Crystal record: La4NP2Sb (Cmcm)

La4NP2Sb was built from La4NP2Bi (Cmcm) by replacing Bi by Sb.

The geometry is from PBEsol (VASP, 520 eV cutoff) under symmetry constraints. Single-point runs followed with r2SCAN (VASP). Values from the machine-learned potential MACE-MPA-0 follow a separate relaxation.

Computing times, on virtual CPUs of a shared AMD EPYC server
Method | k-points | One run
PBEsol (VASP) | 8×8×2 | 5.3 min on 16 CPUs
r2SCAN (VASP) | 8×8×2 | 9.3 min on 16 CPUs
MACE-MPA-0 | n/a | under 1 s on 1 CPU
One run is the wall time to compute the 16-atom cell from scratch, at fixed geometry with those k-points, plus any analysis of its bands, orbitals and charges, which differs between methods.

The formation energy's elemental references include orthorhombic P. The density of states is a broadened average over interpolated bands, and can be 20% or more from the value at the Fermi level itself.

Orthorhombic, Cmcm (No. 63), with a = 4.212 Å, b = 14.376 Å, c = 14.569 Å
N 4c (0, 0.1618, 1/4)
P 8f (0, 0.6311, 0.0515)
La 4a (0, 0, 0), 4c (0, 0.5748, 1/4), 8f (0, 0.2583, 0.1250)
Sb 4c (0, 0.1055, 3/4)

Property | PBEsol | MACE-MPA-0 | r2SCAN
Formation energy (eV/atom) | −1.404 | −1.438 | n/a
Volume per atom (Å³) | 27.57 | 28.35 | n/a
Bulk modulus (GPa) | n/a | 59 | n/a
Density of states within 0.4 eV of E_F (states/eV per atom) | 0.20 | n/a | 0.14

It has no band gap in PBEsol, and the states at the Fermi level are mainly La d and Sb p.

At 0 K, MACE-MPA-0 finds a vibration that is very soft or unstable.